Tetragonal FeIr2Cd3 from first principles

FeIr2Cd3 was modelled from FeIr2Al3 (P4/mmm) by replacing Al by Cd.

Our DFT code relaxed the cell in r2SCAN, with our DFT code's soft PAW datasets, plane waves to 500 eV, Gaussian smearing of 0.1 eV. A copy was also relaxed with the hybrid HSE06 (our DFT code) and PBEsol (our DFT code).

Computing times, on virtual CPUs of a shared AMD EPYC server
Method | k-points | One run
r2SCAN (our DFT code) | 13×13×4 | 1.8 min on 1 CPU
r2SCAN (VASP) | 13×13×4 | not given
PBEsol (our DFT code) | 13×13×4 | 62 s on 1 CPU
r2SCAN+SOC (VASP) | 13×13×4 | not given
MS2 (VASP) | 13×13×4 | not given
HISS (our DFT code) | 11×11×3 | 49 s on 8 CPUs
HSE06 (our DFT code) | 11×11×3 | 48 s on 8 CPUs
PBEsol+DMFT (w2dynamics) | 14×14×6 | not given
One run is the wall time to compute the 6-atom cell from scratch, at fixed geometry with those k-points, plus any analysis of its bands, orbitals and charges, which differs between methods. DMFT's k-points and times are for primitive cells, which can have fewer atoms, and one run covers its bands and all the iterations of its loop.

A machine-learned potential finds that this structure, once disturbed, distorts and gains at least 70 meV per atom. r2SCAN tends to overstate a metal's moments. HSE06 tends to make a metal's bands too wide and its moments too large, so a GGA is often nearer to measurement. Bulk FeIr2Cd3 was computed with parallel spins. At its relaxed geometry under PBEsol, the lower of two antiparallel starts ends about 35 meV per magnetic atom lower, so the moment, gap and stability given are not the ground state's.

The crystal is tetragonal (P4/mmm). Its primitive cell in POSCAR format:
FeIr2Cd3
1.0
3.3255 0 0
0 3.3255 0
0 0 8.9279
Cd Fe Ir
3 1 2
Direct
0.5 0.5 0.5
0.5 0.5 0.1641
0.5 0.5 0.8359
0 0 0
0 0 0.3216
0 0 0.6784

Formation energy (eV/atom): r2SCAN gives 0.292, HSE06 gives 0.203, PBEsol gives 0.356
Spin moment per atom (μB): r2SCAN gives 0.55, HSE06 gives 0.58, PBEsol gives 0.49
Volume per atom (Å³): r2SCAN gives 16.46, HSE06 gives 16.67, PBEsol gives 15.88
Bulk modulus (GPa): PBEsol gives 158

It has no band gap in r2SCAN, and the states at the Fermi level are mainly Ir d and Fe d. It has none in HISS or HSE06 either. Dynamical mean-field theory (PBEsol+DMFT in w2dynamics; U = 6.6 eV and J = 0.82 eV on Fe d) describes the paramagnet at 600 K. Such results depend on U and J. The paramagnet is a bad metal, in which d electrons of Fe scatter too strongly to form quasiparticles, so it has no mass enhancement. It has unscreened d moments of up to 2.7 μB.

At 0 K, r2SCAN finds no imaginary vibration at the zone centre, though the machine-learned potential MACE-MPA-0 finds almost no stiffness against one strain. In r2SCAN it is unstable against its elements.